Relaxed structures: Ga2Al3P4Sb

In Ga2Al3P4Sb, one P atom in 12 (site 3 of 4) was replaced by S or As. All runs used one cell of 30 atoms, in which the atoms and the lattice relaxed.

Ga2Al3P4Sb (Imm2), relaxed in r2SCAN (our DFT code):
{"group": "Imm2", "cell": {"a": 3.963, "b": 3.963, "c": 28.009}, "sites": [["Al", "2a", 0, 0, 0.3952], ["Al", "2a", 0, 0, 0.7997], ["Al", "2a", 0, 0, 0.991], ["Ga", "2a", 0, 0, 0.2044], ["Ga", "2a", 0, 0, 0.6094], ["P", "2b", 0, 0.5, 0.2522], ["P", "2b", 0, 0.5, 0.4431], ["P", "2b", 0, 0.5, 0.6568], ["P", "2b", 0, 0.5, 0.8475], ["Sb", "2b", 0, 0.5, 0.0507]]}

Ga2Al3P4Sb (Imm2), relaxed in PBEsol (our DFT code):
{"group": "Imm2", "cell": {"a": 3.954, "b": 3.954, "c": 27.941}, "sites": [["Al", "2a", 0, 0, 0.0091], ["Al", "2a", 0, 0, 0.2004], ["Al", "2a", 0, 0, 0.6049], ["Ga", "2a", 0, 0, 0.3904], ["Ga", "2a", 0, 0, 0.7956], ["P", "2b", 0, 0.5, 0.0569], ["P", "2b", 0, 0.5, 0.2479], ["P", "2b", 0, 0.5, 0.6526], ["P", "2b", 0, 0.5, 0.8431], ["Sb", "2b", 0, 0.5, 0.4492]]}

Ga2Al3P4Sb (Imm2), relaxed in r2SCAN+D3(BJ) (our DFT code):
{"group": "Imm2", "cell": {"a": 3.945, "b": 3.946, "c": 27.88}, "sites": [["Al", "2a", 0, 0, 0.0091], ["Al", "2a", 0, 0, 0.2003], ["Al", "2a", 0, 0, 0.6049], ["Ga", "2a", 0, 0, 0.3905], ["Ga", "2a", 0, 0, 0.7956], ["P", "2b", 0, 0.5, 0.0569], ["P", "2b", 0, 0.5, 0.2478], ["P", "2b", 0, 0.5, 0.6525], ["P", "2b", 0, 0.5, 0.8431], ["Sb", "2b", 0, 0.5, 0.4493]]}

Ga2Al3P4Sb (started in Imm2), relaxed in optB88-vdW (CP2K):
{"group": "C2", "cell": {"a": 5.65, "b": 28.24, "c": 3.994, "beta": 134.97}, "sites": [["Al", "2a", 0, 0.0096, 0], ["Al", "2a", 0, 0.1997, 0], ["Al", "2a", 0, 0.6048, 0], ["Ga", "2a", 0, 0.3911, 0], ["Ga", "2a", 0, 0.7951, 0], ["P", "2b", 0, 0.0573, 0.5], ["P", "2b", 0, 0.2467, 0.5], ["P", "2b", 0, 0.6522, 0.5], ["P", "2b", 0, 0.8431, 0.5], ["Sb", "2b", 0, 0.4504, 0.5]]}

S substituting for P (site 3 of 4) in Ga2Al3P4Sb (Imm2), 1 in 12, relaxed in r2SCAN (our DFT code):
30
Lattice="3.9774 3.9515 0 7.9708 -3.9677 0 -1.9887 -1.9758 -13.9432" pbc="T T T"
Al 1.999 -1.979 -13.681
Al 5.977 -1.987 -13.688
Al 9.954 -1.994 -13.681
P 5.973 -3.964 -12.351
P 5.981 -0.009 -12.351
P 1.991 -0.003 -12.342
Al 3.988 -3.962 -11.016
Al 7.961 -3.97 -11.029
Al 3.992 -0.003 -11.029
P 0.003 -1.978 -9.67
P 3.984 -1.972 -9.678
P 7.969 -2.001 -9.678
Al 1.998 -1.991 -8.388
Al 5.977 -1.987 -8.372
Al 9.955 -1.982 -8.388
P 5.966 -3.978 -7.05
P 5.988 0.005 -7.05
S 1.991 -0.003 -7.05
Ga 7.852 -3.96 -5.65
Ga 4.102 -0.013 -5.65
Ga 7.965 -0.011 -5.71
P 3.98 -1.993 -4.381
P 7.974 -1.98 -4.381
P 3.98 1.973 -4.38
Ga 5.977 -1.987 -3.066
Ga 1.986 1.971 -3.057
Ga 5.974 1.976 -3.057
Sb 1.991 -0.003 -1.403
Sb 5.973 -0.008 -1.418
Sb 9.958 -0.014 -1.418

S substituting for P (site 3 of 4) in Ga2Al3P4Sb (Imm2), 1 in 12, relaxed in PBEsol (our DFT code):
30
Lattice="3.9661 3.9432 0 7.9502 -3.9612 0 -1.983 -1.9716 -13.9048" pbc="T T T"
Al 1.996 -1.976 -13.641
Al 5.961 -1.984 -13.649
Al 9.927 -1.991 -13.641
P 5.956 -3.956 -12.316
P 1.986 -0.003 -12.308
P 5.966 -0.011 -12.316
Al 3.978 -3.955 -10.982
Al 7.94 -3.965 -10.999
Al 3.983 -0.002 -10.999
P 3.974 -1.967 -9.652
P 7.948 -2 -9.652
P 0.003 -1.975 -9.642
Al 1.994 -1.985 -8.363
Al 5.961 -1.984 -8.35
Al 9.928 -1.982 -8.363
P 5.95 -3.97 -7.029
S 1.986 -0.003 -7.019
P 5.972 0.002 -7.029
Ga 7.944 -0.012 -5.695
Ga 7.84 -3.953 -5.638
Ga 4.082 -0.015 -5.638
P 3.967 -1.992 -4.369
P 7.955 -1.976 -4.369
P 3.969 1.969 -4.369
Ga 5.961 -1.984 -3.065
Ga 1.982 1.967 -3.051
Ga 5.956 1.97 -3.051
Sb 1.986 -0.003 -1.401
Sb 5.958 -0.01 -1.418
Sb 9.931 -0.014 -1.418

S substituting for P (site 3 of 4) in Ga2Al3P4Sb (Imm2), 1 in 12, relaxed in r2SCAN+D3(BJ) (our DFT code):
30
Lattice="3.9577 3.9326 0 7.9336 -3.9508 0 -1.9789 -1.9663 -13.8787" pbc="T T T"
Al 1.99 -1.971 -13.617
Al 5.949 -1.978 -13.624
Al 9.907 -1.986 -13.617
P 5.945 -3.946 -12.293
P 1.982 -0.003 -12.284
P 5.953 -0.011 -12.293
Al 7.924 -3.954 -10.977
Al 3.97 -3.945 -10.963
Al 3.974 -0.003 -10.977
P 0.003 -1.969 -9.623
P 3.965 -1.963 -9.632
P 7.932 -1.994 -9.632
Al 1.99 -1.981 -8.347
Al 5.949 -1.978 -8.334
Al 9.908 -1.976 -8.347
P 5.938 -3.96 -7.017
S 1.982 -0.003 -7.011
P 5.959 0.003 -7.017
Ga 7.928 -0.012 -5.685
Ga 7.819 -3.943 -5.627
Ga 4.079 -0.014 -5.627
P 3.96 -1.985 -4.362
P 7.938 -1.972 -4.362
P 3.961 1.963 -4.362
Ga 5.949 -1.978 -3.057
Ga 1.977 1.962 -3.045
Ga 5.944 1.964 -3.045
Sb 1.982 -0.003 -1.398
Sb 5.945 -0.01 -1.413
Sb 9.91 -0.015 -1.413

S substituting for P (site 3 of 4) in Ga2Al3P4Sb (Imm2), 1 in 12, relaxed in optB88-vdW (CP2K):
30
Lattice="4.0331 3.994 0 8.0595 -3.987 0 -2.0166 -1.997 -14.0955" pbc="T T T"
Al 2.027 -1.988 -13.808
Al 6.045 -1.992 -13.819
Al 10.063 -1.997 -13.808
P 6.036 -3.988 -12.469
P 2.015 0.001 -12.454
P 6.055 0.004 -12.469
Al 4.029 -3.989 -11.135
Al 8.05 -3.991 -11.149
Al 4.041 0.006 -11.149
P -0.001 -1.996 -9.791
P 4.033 -1.981 -9.797
P 8.057 -2.003 -9.797
Al 2.02 -2.006 -8.507
Al 6.045 -1.992 -8.477
Al 10.07 -1.979 -8.507
P 6.019 -4.003 -7.163
S 2.015 0.001 -7.19
P 6.071 0.019 -7.163
Ga 7.95 -3.992 -5.755
Ga 4.14 0.007 -5.755
Ga 8.062 0.005 -5.78
P 4.034 -1.994 -4.432
P 8.057 -1.991 -4.432
P 4.032 1.998 -4.42
Ga 6.045 -1.992 -3.066
Ga 1.997 1.969 -3.069
Ga 6.067 2.027 -3.069
Sb 2.015 0.001 -1.357
Sb 6.048 0.016 -1.394
Sb 10.075 -0.007 -1.394

As substituting for P (site 3 of 4) in Ga2Al3P4Sb (Imm2), 1 in 12, relaxed in r2SCAN (our DFT code):
30
Lattice="3.9723 3.9722 0 7.9445 -3.9722 0 -1.9861 -1.9861 -14.0405" pbc="T T T"
Al 1.985 -1.985 -13.786
Al 5.958 -1.986 -13.787
Al 1.987 1.985 -13.786
P 5.962 -3.973 -12.449
P 1.986 0 -12.449
P 5.955 0.001 -12.449
Al 3.972 -3.972 -11.114
Al 0.005 0.005 -11.108
Al 3.967 -0.005 -11.108
P 0 -1.986 -9.784
P 3.98 -1.994 -9.774
P 7.936 -1.978 -9.774
Al 1.987 -2.033 -8.453
Al 9.93 -1.939 -8.453
Al 5.958 -1.986 -8.417
P 5.949 -3.961 -7.081
As 1.986 0 -7.086
P 5.968 -0.011 -7.081
Ga 7.901 -3.972 -5.705
Ga 4.016 0 -5.705
Ga 7.944 0 -5.739
P 3.981 -1.993 -4.389
P 7.936 -1.979 -4.389
P 3.972 1.986 -4.378
Ga 5.958 -1.986 -3.053
Ga 1.98 1.98 -3.062
Ga 5.964 1.992 -3.062
Sb 1.986 0 -1.416
Sb 5.957 0.004 -1.418
Sb 9.932 -0.004 -1.418

As substituting for P (site 3 of 4) in Ga2Al3P4Sb (Imm2), 1 in 12, relaxed in PBEsol (our DFT code):
30
Lattice="3.963 3.9635 0 7.9259 -3.9634 0 -1.9815 -1.9818 -14.0076" pbc="T T T"
Al 1.98 -1.98 -13.752
Al 5.944 -1.982 -13.753
Al 1.983 1.98 -13.752
P 5.948 -3.965 -12.418
P 1.981 0 -12.419
P 5.941 0.001 -12.418
Al 3.963 -3.963 -11.088
Al 0.006 0.005 -11.08
Al 3.957 -0.005 -11.08
P 0 -1.982 -9.761
P 3.973 -1.99 -9.75
P 7.916 -1.973 -9.75
Al 1.983 -2.032 -8.434
Al 5.944 -1.982 -8.395
Al 9.906 -1.932 -8.434
P 5.934 -3.952 -7.06
As 1.981 0 -7.067
P 5.955 -0.011 -7.06
Ga 7.881 -3.963 -5.69
Ga 4.008 0 -5.69
Ga 7.926 0 -5.726
P 3.972 -1.989 -4.38
P 7.917 -1.974 -4.38
P 3.963 1.982 -4.369
Ga 1.975 1.975 -3.06
Ga 5.951 1.989 -3.06
Ga 5.944 -1.982 -3.05
Sb 1.981 0 -1.415
Sb 5.943 0.005 -1.417
Sb 9.909 -0.005 -1.417

As substituting for P (site 3 of 4) in Ga2Al3P4Sb (Imm2), 1 in 12, relaxed in r2SCAN+D3(BJ) (our DFT code):
30
Lattice="3.9543 3.9548 0 7.9086 -3.9548 0 -1.9772 -1.9774 -13.9755" pbc="T T T"
Al 1.976 -1.976 -13.721
Al 5.931 -1.977 -13.722
Al 1.978 1.976 -13.721
P 5.935 -3.956 -12.39
P 1.977 0 -12.39
P 5.928 0.001 -12.39
Al 3.954 -3.955 -11.062
Al 0.005 0.005 -11.055
Al 3.949 -0.005 -11.055
P 0 -1.977 -9.738
P 3.963 -1.985 -9.728
P 7.9 -1.969 -9.728
Al 1.978 -2.025 -8.414
Al 5.931 -1.977 -8.377
Al 9.885 -1.93 -8.414
As 1.977 0 -7.053
P 5.922 -3.944 -7.047
P 5.941 -0.011 -7.047
Ga 7.865 -3.955 -5.678
Ga 3.998 0 -5.678
Ga 7.909 0 -5.713
P 3.963 -1.984 -4.369
P 7.9 -1.97 -4.369
P 3.954 1.977 -4.359
Ga 1.971 1.971 -3.05
Ga 5.937 1.984 -3.05
Ga 5.931 -1.977 -3.041
Sb 1.977 0 -1.41
Sb 5.93 0.005 -1.412
Sb 9.888 -0.004 -1.412

As substituting for P (site 3 of 4) in Ga2Al3P4Sb (Imm2), 1 in 12, relaxed in optB88-vdW (CP2K):
30
Lattice="4.0093 4.0054 0 8.0196 -4.0065 0 -2.0046 -2.0027 -14.1567" pbc="T T T"
Al 2.009 -1.999 -13.881
Al 6.015 -2.003 -13.885
Al 2.001 1.999 -13.881
P 6.018 -4.008 -12.54
P 2.005 0 -12.537
P 6.011 0.001 -12.54
Al 4.01 -4.006 -11.207
Al 0.005 0.004 -11.199
Al 4.005 -0.004 -11.199
P 0 -2.003 -9.874
P 4.02 -2.012 -9.866
P 8.01 -1.995 -9.866
Al 2.008 -2.056 -8.546
Al 6.015 -2.003 -8.505
Al 10.021 -1.951 -8.546
P 6.002 -3.994 -7.173
As 2.005 0 -7.175
P 6.027 -0.013 -7.173
Ga 7.97 -4.013 -5.767
Ga 4.059 0.006 -5.767
Ga 8.019 -0.001 -5.8
P 4.024 -2.007 -4.43
P 8.005 -1.999 -4.43
P 4.009 2.003 -4.407
Ga 6.015 -2.003 -3.063
Ga 1.986 1.985 -3.071
Ga 6.033 2.02 -3.071
Sb 2.005 0 -1.386
Sb 6.014 0.007 -1.4
Sb 10.024 -0.009 -1.4
